Relaxed structures: Y6IrO12

In Y6IrO12, every O atom was replaced by S or Se. Each began in the structure of Y6IrO12, and the atoms and the lattice relaxed within its symmetry.

Y6IrS12 (R-3), spin-polarized, unstable to distortion according to a learned potential, relaxed in PBEsol (VASP) (doubtful: the result may have an error that comes from the set-up or the analysis):
{"group": "R-3", "cell": {"a": 11.542, "c": 10.904}, "sites": [["Ir", "3a", 0, 0, 0], ["S", "18f", 0.0361, 0.8215, 0.3968], ["S", "18f", 0.0614, 0.8639, 0.8863], ["Y", "18f", 0.0527, 0.7764, 0.6444]]}

Y6IrSe12 (R-3), unstable to distortion according to a learned potential, relaxed in PBEsol (VASP) (doubtful: the result may have an error that comes from the set-up or the analysis):
{"group": "R-3", "cell": {"a": 12.089, "c": 11.331}, "sites": [["Ir", "3a", 0, 0, 0], ["Se", "18f", 0.0349, 0.8248, 0.3942], ["Se", "18f", 0.0653, 0.8658, 0.8854], ["Y", "18f", 0.0518, 0.773, 0.6434]]}
